Relaxed structures: Hf4Fe

Films of Hf4Fe with (100) faces were cut to different thicknesses. Each has the bulk's composition, and bare surfaces. The in-plane lattice was held at the bulk's, and all atoms relaxed.

Hf4Fe (I4/m), spin-polarized, relaxed in PBEsol:
{"group": "I4/m", "cell": {"a": 7.672, "c": 3.196}, "sites": [["Fe", "2a", 0, 0, 0], ["Hf", "8h", 0.0823, 0.729, 0.5]]}

The (100) surface of Hf4Fe (I4/m), 3.8 Å film, spin-polarized, relaxed in r2SCAN:
5
Lattice="7.7722 0 0 0 3.2479 0 0 0 16.5137" pbc="T T F"
Hf 0.942 1.624 7.109
Hf 5.845 0 7.253
Fe 3.886 1.624 8.257
Hf 1.928 0 9.26
Hf 6.83 1.624 9.405

The (100) surface of Hf4Fe (I4/m), 3.8 Å film, spin-polarized, relaxed in PBEsol:
5
Lattice="7.6718 0 0 0 3.1957 0 0 0 16.5137" pbc="T T F"
Hf 5.255 0 6.985
Hf 1.329 1.598 7.402
Fe 3.836 1.598 8.257
Hf 6.343 1.598 9.112
Hf 2.417 0 9.529

The (100) surface of Hf4Fe (I4/m), 7.7 Å film, spin-polarized, relaxed in r2SCAN:
10
Lattice="7.7722 0 0 0 3.2479 0 0 0 20.3496" pbc="T T F"
Hf 0.149 1.624 6.785
Hf 5.309 0 7.464
Hf 1.92 0 8.721
Fe 3.973 1.624 8.907
Hf 7.007 1.624 9.579
Hf 4.652 0 10.771
Fe 7.685 0 11.443
Hf 1.966 1.624 11.628
Hf 6.349 1.624 12.886
Hf 3.737 0 13.564

The (100) surface of Hf4Fe (I4/m), 7.7 Å film, spin-polarized, relaxed in PBEsol:
10
Lattice="7.6718 0 0 0 3.1957 0 0 0 20.3496" pbc="T T F"
Hf 0.045 1.598 6.808
Hf 5.147 0 7.577
Hf 1.832 0 8.718
Fe 3.792 1.598 9.006
Hf 6.88 1.598 9.574
Hf 4.628 0 10.776
Fe 0.044 0 11.343
Hf 2.003 1.598 11.631
Hf 6.361 1.598 12.772
Hf 3.791 0 13.542

The (100) surface of Hf4Fe (I4/m), 11.5 Å film, spin-polarized, relaxed in r2SCAN:
15
Lattice="7.7722 0 0 0 3.2479 0 0 0 24.1855" pbc="T T F"
Hf 0.224 1.624 6.859
Hf 5.525 0 7.59
Hf 1.87 0 8.718
Fe 3.881 1.624 8.669
Hf 6.989 1.624 9.767
Hf 4.489 0 10.561
Hf 1.884 1.624 11.407
Fe 0 0 12.093
Hf 5.888 1.624 12.778
Hf 3.283 0 13.625
Hf 0.783 1.624 14.418
Hf 5.903 0 15.468
Fe 3.892 1.624 15.516
Hf 2.247 0 16.596
Hf 7.548 1.624 17.327

The (100) surface of Hf4Fe (I4/m), 11.5 Å film, spin-polarized, relaxed in PBEsol:
15
Lattice="7.6718 0 0 0 3.1957 0 0 0 24.1855" pbc="T T F"
Hf 0.103 1.598 6.872
Hf 5.333 0 7.632
Hf 1.823 0 8.662
Fe 3.811 1.598 8.839
Hf 6.858 1.598 9.756
Hf 4.451 0 10.646
Hf 1.813 1.598 11.373
Fe 0 0 12.093
Hf 5.859 1.598 12.813
Hf 3.221 0 13.539
Hf 0.814 1.598 14.429
Fe 3.861 1.598 15.346
Hf 5.849 0 15.523
Hf 2.338 0 16.554
Hf 7.569 1.598 17.314
